Computed properties of In2Ga4AsP3Bi2 (C2)

This crystal was built from InAl2P2Sb (Imm2; itself made from AlP by substitution) by replacing 25% of the P by As in an ordered pattern, then replacing Al by Ga, then replacing Sb by Bi.

The DFT code relaxed the cell in r2SCAN, with the DFT code's soft PAW datasets, plane waves to 500 eV, Gaussian smearing of 0.1 eV. A copy was also relaxed with PBEsol and the machine-learned potential PET-OMAD-S.

Computing times, on virtual CPUs of a shared AMD EPYC server
Method | k-points | One run
r2SCAN | 5×5×5 | 3.6 min on 1 CPU
PBEsol | 5×5×5 | 2.5 min on 1 CPU
r2SCAN+rVV10 | 5×5×5 | 2.2 min on 1 CPU
HSE06 | 5×5×5 | 3.2 min on 8 CPUs
PET-OMAD-S | n/a | under 1 s on 1 CPU
One run is the wall time to compute the 12-atom cell from scratch, at fixed geometry with those k-points, plus any analysis of its bands, orbitals and charges, which differs between methods.

The formation energy's elemental references include orthorhombic P. The density of states is a broadened average over interpolated bands, and can be 20% or more from the value at the Fermi level itself.

The crystal is monoclinic (C2). Its primitive cell in extended XYZ format, in Å:
12
Lattice="4.1882 4.136 0 4.1884 -4.1362 0 -2.0941 -2.068 -9.0052" pbc="T T T"
Ga 6.279 -2.03 -8.902
Ga 2.097 -2.106 -8.902
Ga 4.176 0.014 -6.341
Ga 0.012 -0.014 -6.341
As 4.188 2.068 -1.23
P 4.188 -2.068 -1.203
P 0 -2.068 -7.643
P 4.188 -2.068 -7.624
In 6.228 -2.062 -2.747
In 2.148 -2.074 -2.747
Bi 2.094 0 -4.666
Bi 2.094 -4.136 -4.688

Property | r2SCAN | PBEsol | PET-OMAD-S
Formation energy (eV/atom) | −0.219 | −0.108 | −0.127
Volume per atom (Å³) | 26.00 | 25.76 | 25.63
Bulk modulus (GPa) | n/a | n/a | 56
Density of states within 0.4 eV of E_F (states/eV per atom) | 0.07 | 0.13 | n/a

It has no band gap in r2SCAN. It has none in HSE06 either.

At 0 K, r2SCAN finds no imaginary vibration at the zone centre.